Relaxed structures: NiCuAl

In NiCuAl, one Ni atom in 9 was replaced by Zn or Pt. All runs used one cell of 27 atoms, in which the atoms and the lattice relaxed.

Zn substituting for Ni in NiCuAl (P3m1), 1 in 9, relaxed in PBE (VASP):
{"group": "R3m", "cell": {"a": 8.07, "c": 18.275}, "sites": [["Al", "9b", 0.109, 0.5545, 0.4446], ["Al", "9b", 0.1107, 0.2213, 0.1063], ["Al", "9b", 0.1108, 0.5554, 0.1072], ["Cu", "9b", 0.2171, 0.4342, 0.2202], ["Cu", "9b", 0.2211, 0.1105, 0.2247], ["Cu", "9b", 0.2216, 0.4432, 0.5581], ["Ni", "3a", 0, 0, 0.0024], ["Ni", "3a", 0, 0, 0.3362], ["Ni", "18c", 0.0006, 0.3312, 0.6699], ["Zn", "3a", 0, 0, 0.6582]]}

Pt substituting for Ni in NiCuAl (P3m1), 1 in 9, relaxed in PBE (VASP):
{"group": "R3m", "cell": {"a": 8.101, "c": 18.197}, "sites": [["Al", "9b", 0.1068, 0.5534, 0.4431], ["Al", "9b", 0.1107, 0.2214, 0.1074], ["Al", "9b", 0.111, 0.2219, 0.4406], ["Cu", "9b", 0.2189, 0.4377, 0.2212], ["Cu", "9b", 0.2206, 0.1103, 0.2236], ["Cu", "9b", 0.2215, 0.1108, 0.8899], ["Ni", "3a", 0, 0, 0.0022], ["Ni", "3a", 0, 0, 0.3362], ["Ni", "18c", 0.0003, 0.338, 0.6691], ["Pt", "3a", 0, 0, 0.6692]]}
